Relaxed structures: WMoO6

Biaxial strain was applied to WMoO6 in the (001) plane. Positive strain is tensile. The atoms and the rest of the lattice relaxed, so that the only stress is the imposed one.

WMoO6 (P4/nmm), -1% biaxial strain in the (001) plane, relaxed in r2SCAN (VASP):
{"group": "P4/nmm", "origin": 2, "cell": {"a": 5.241, "c": 8.137}, "sites": [["Mo", "2c", 0.25, 0.25, 0.7925], ["O", "2c", 0.25, 0.25, 0.0031], ["O", "2c", 0.25, 0.25, 0.5045], ["O", "8j", 0.0005, 0.0005, 0.7517], ["W", "2c", 0.25, 0.25, 0.2912]]}

WMoO6 (P4/nmm), -1% biaxial strain in the (001) plane, relaxed in PBE (VASP):
{"group": "P4/nmm", "origin": 2, "cell": {"a": 5.275, "c": 8.279}, "sites": [["Mo", "2c", 0.25, 0.25, 0.7926], ["O", "2c", 0.25, 0.25, 0.0002], ["O", "2c", 0.25, 0.25, 0.5015], ["O", "8j", 0.0005, 0.0005, 0.7518], ["W", "2c", 0.25, 0.25, 0.2909]]}

WMoO6 (P4/nmm), -0.5% biaxial strain in the (001) plane, relaxed in r2SCAN (VASP):
{"group": "P4/nmm", "origin": 2, "cell": {"a": 5.268, "c": 8.085}, "sites": [["Mo", "2c", 0.25, 0.25, 0.7906], ["O", "2c", 0.25, 0.25, 0.0028], ["O", "2c", 0.25, 0.25, 0.5041], ["O", "8j", 0.0005, 0.0005, 0.7517], ["W", "2c", 0.25, 0.25, 0.2892]]}

WMoO6 (P4/nmm), -0.5% biaxial strain in the (001) plane, relaxed in PBE (VASP):
{"group": "P4/nmm", "origin": 2, "cell": {"a": 5.302, "c": 8.208}, "sites": [["Mo", "2c", 0.25, 0.25, 0.7905], ["O", "2c", 0.25, 0.25, 0.0003], ["O", "2c", 0.25, 0.25, 0.5015], ["O", "8j", 0.0005, 0.0005, 0.7518], ["W", "2c", 0.25, 0.25, 0.2888]]}

WMoO6 (P4/nmm), +0.5% biaxial strain in the (001) plane, relaxed in r2SCAN (VASP):
{"group": "P4/nmm", "origin": 2, "cell": {"a": 5.321, "c": 7.998}, "sites": [["Mo", "2c", 0.25, 0.25, 0.7868], ["O", "2c", 0.25, 0.25, 0.0019], ["O", "2c", 0.25, 0.25, 0.5031], ["O", "8j", 0.0004, 0.0004, 0.7517], ["W", "2c", 0.25, 0.25, 0.2854]]}

WMoO6 (P4/nmm), +0.5% biaxial strain in the (001) plane, relaxed in PBE (VASP):
{"group": "P4/nmm", "origin": 2, "cell": {"a": 5.355, "c": 8.097}, "sites": [["Mo", "2c", 0.25, 0.25, 0.7866], ["O", "2c", 0.25, 0.25, 0], ["O", "2c", 0.25, 0.25, 0.5011], ["O", "8j", 0.0005, 0.0005, 0.7518], ["W", "2c", 0.25, 0.25, 0.2849]]}

WMoO6 (P4/nmm), +1% biaxial strain in the (001) plane, relaxed in r2SCAN (VASP):
{"group": "P4/nmm", "origin": 2, "cell": {"a": 5.347, "c": 7.96}, "sites": [["Mo", "2c", 0.25, 0.25, 0.7849], ["O", "2c", 0.25, 0.25, 0.0014], ["O", "2c", 0.25, 0.25, 0.5026], ["O", "8j", 0.0004, 0.0004, 0.7517], ["W", "2c", 0.25, 0.25, 0.2835]]}

WMoO6 (P4/nmm), +1% biaxial strain in the (001) plane, relaxed in PBE (VASP):
{"group": "P4/nmm", "origin": 2, "cell": {"a": 5.382, "c": 8.052}, "sites": [["Mo", "2c", 0.25, 0.25, 0.7847], ["O", "2c", 0.25, 0.25, 0.5008], ["O", "2c", 0.25, 0.25, 0.9997], ["O", "8j", 0.0005, 0.0005, 0.7518], ["W", "2c", 0.25, 0.25, 0.2831]]}

WMoO6 (P4/nmm), +1% biaxial strain in the (001) plane, other dimensions held, relaxed in r2SCAN (VASP):
{"group": "P4/nmm", "origin": 2, "cell": {"a": 5.347, "c": 8.04}, "sites": [["Mo", "2c", 0.25, 0.25, 0.7859], ["O", "2c", 0.25, 0.25, 0.5012], ["O", "2c", 0.25, 0.25, 0.9999], ["O", "8j", 0.0004, 0.0004, 0.7517], ["W", "2c", 0.25, 0.25, 0.2846]]}

WMoO6 (P4/nmm), +1% biaxial strain in the (001) plane, other dimensions held, relaxed in PBE (VASP):
{"group": "P4/nmm", "origin": 2, "cell": {"a": 5.382, "c": 8.15}, "sites": [["Mo", "2c", 0.25, 0.25, 0.7858], ["O", "2c", 0.25, 0.25, 0.4989], ["O", "2c", 0.25, 0.25, 0.9977], ["O", "8j", 0.0004, 0.0004, 0.7518], ["W", "2c", 0.25, 0.25, 0.2842]]}
